Relaxed structures: PbSi2C2Sn

A uniaxial stress strained PbSi2C2Sn along [0001]. Positive strain is tensile. Indices refer to the conventional cell of the ordered crystal (P3m1). The atoms and the rest of the lattice relaxed, so that the only stress is the imposed one.

PbSi2C2Sn (P3m1), -1.2% uniaxial strain along [0001], relaxed in rev-vdW-DF2 (VASP):
{"group": "P3m1", "cell": {"a": 3.162, "c": 22.886}, "sites": [["C", "1a", 0, 0, 0.5537], ["C", "1b", "1/3", "2/3", 0.1601], ["C", "1b", "1/3", "2/3", 0.6632], ["C", "1c", "2/3", "1/3", 0.7715], ["Pb", "1a", 0, 0, 0.014], ["Pb", "1c", "2/3", "1/3", 0.4056], ["Si", "1a", 0, 0, 0.1384], ["Si", "1a", 0, 0, 0.637], ["Si", "1b", "1/3", "2/3", 0.7467], ["Si", "1c", "2/3", "1/3", 0.5275], ["Sn", "1b", "1/3", "2/3", 0.2621], ["Sn", "1c", "2/3", "1/3", 0.8701]]}

PbSi2C2Sn (P3m1), -2.4% uniaxial strain along [0001], relaxed in rev-vdW-DF2 (VASP):
{"group": "P3m1", "cell": {"a": 3.164, "c": 22.608}, "sites": [["C", "1a", 0, 0, 0.5527], ["C", "1b", "1/3", "2/3", 0.1601], ["C", "1b", "1/3", "2/3", 0.6632], ["C", "1c", "2/3", "1/3", 0.7724], ["Pb", "1a", 0, 0, 0.0132], ["Pb", "1c", "2/3", "1/3", 0.4038], ["Si", "1a", 0, 0, 0.1384], ["Si", "1a", 0, 0, 0.6369], ["Si", "1b", "1/3", "2/3", 0.7476], ["Si", "1c", "2/3", "1/3", 0.5264], ["Sn", "1b", "1/3", "2/3", 0.2632], ["Sn", "1c", "2/3", "1/3", 0.872]]}

PbSi2C2Sn (P3m1), -3.6% uniaxial strain along [0001], relaxed in rev-vdW-DF2 (VASP):
{"group": "P3m1", "cell": {"a": 3.166, "c": 22.33}, "sites": [["C", "1a", 0, 0, 0.5518], ["C", "1b", "1/3", "2/3", 0.1599], ["C", "1b", "1/3", "2/3", 0.6632], ["C", "1c", "2/3", "1/3", 0.7732], ["Pb", "1a", 0, 0, 0.0126], ["Pb", "1c", "2/3", "1/3", 0.4024], ["Si", "1a", 0, 0, 0.1383], ["Si", "1a", 0, 0, 0.6369], ["Si", "1b", "1/3", "2/3", 0.7484], ["Si", "1c", "2/3", "1/3", 0.5255], ["Sn", "1b", "1/3", "2/3", 0.264], ["Sn", "1c", "2/3", "1/3", 0.8738]]}

PbSi2C2Sn (P3m1), -3.6% uniaxial strain along [0001], other dimensions held, relaxed in rev-vdW-DF2 (VASP):
{"group": "P3m1", "cell": {"a": 3.161, "c": 22.33}, "sites": [["C", "1a", 0, 0, 0.5518], ["C", "1b", "1/3", "2/3", 0.1599], ["C", "1b", "1/3", "2/3", 0.6632], ["C", "1c", "2/3", "1/3", 0.7733], ["Pb", "1a", 0, 0, 0.0126], ["Pb", "1c", "2/3", "1/3", 0.4024], ["Si", "1a", 0, 0, 0.1383], ["Si", "1a", 0, 0, 0.6368], ["Si", "1b", "1/3", "2/3", 0.7484], ["Si", "1c", "2/3", "1/3", 0.5255], ["Sn", "1b", "1/3", "2/3", 0.264], ["Sn", "1c", "2/3", "1/3", 0.8738]]}
